Relaxed structures: ScAs

In ScAs, every As atom was replaced by P, Sb or Bi. Each began in the structure of ScAs, and the atoms and the lattice relaxed within its symmetry.

ScBi (Fm-3m), relaxed in r2SCAN (VASP):
{"group": "Fm-3m", "cell": {"a": 6.014}, "sites": [["Bi", "4b", 0, 0, 0.5], ["Sc", "4a", 0, 0, 0]]}

ScP (Fm-3m), held on the lattice of ScAs, relaxed in r2SCAN (VASP):
{"group": "Fm-3m", "cell": {"a": 5.481}, "sites": [["P", "4b", 0, 0, 0.5], ["Sc", "4a", 0, 0, 0]]}
